Relaxed structures: SrPbTi2O6

A uniaxial stress strained SrPbTi2O6 along [001]. Positive strain is tensile. The atoms and the rest of the lattice relaxed, so that the only stress is the imposed one.

SrPbTi2O6 (P4/mmm), -1% uniaxial strain along [001], relaxed in PBE (Quantum ESPRESSO):
{"group": "P4/mmm", "cell": {"a": 3.962, "c": 7.831}, "sites": [["O", "1c", 0.5, 0.5, 0], ["O", "1d", 0.5, 0.5, 0.5], ["O", "4i", 0, 0.5, 0.2448], ["Pb", "1b", 0, 0, 0.5], ["Sr", "1a", 0, 0, 0], ["Ti", "2h", 0.5, 0.5, 0.2484]]}

SrPbTi2O6 (P4/mmm), -2% uniaxial strain along [001], relaxed in PBE (Quantum ESPRESSO):
{"group": "P4/mmm", "cell": {"a": 3.974, "c": 7.752}, "sites": [["O", "1c", 0.5, 0.5, 0], ["O", "1d", 0.5, 0.5, 0.5], ["O", "4i", 0, 0.5, 0.245], ["Pb", "1b", 0, 0, 0.5], ["Sr", "1a", 0, 0, 0], ["Ti", "2h", 0.5, 0.5, 0.2486]]}

SrPbTi2O6 (P4/mmm), -3% uniaxial strain along [001], relaxed in PBE (Quantum ESPRESSO):
{"group": "P4/mmm", "cell": {"a": 3.985, "c": 7.673}, "sites": [["O", "1c", 0.5, 0.5, 0], ["O", "1d", 0.5, 0.5, 0.5], ["O", "4i", 0, 0.5, 0.2451], ["Pb", "1b", 0, 0, 0.5], ["Sr", "1a", 0, 0, 0], ["Ti", "2h", 0.5, 0.5, 0.2488]]}

SrPbTi2O6 (P4/mmm), -3% uniaxial strain along [001], other dimensions held, relaxed in PBE (Quantum ESPRESSO):
{"group": "P4/mmm", "cell": {"a": 3.951, "c": 7.673}, "sites": [["O", "1c", 0.5, 0.5, 0], ["O", "1d", 0.5, 0.5, 0.5], ["O", "4i", 0, 0.5, 0.2449], ["Pb", "1b", 0, 0, 0.5], ["Sr", "1a", 0, 0, 0], ["Ti", "2h", 0.5, 0.5, 0.2487]]}
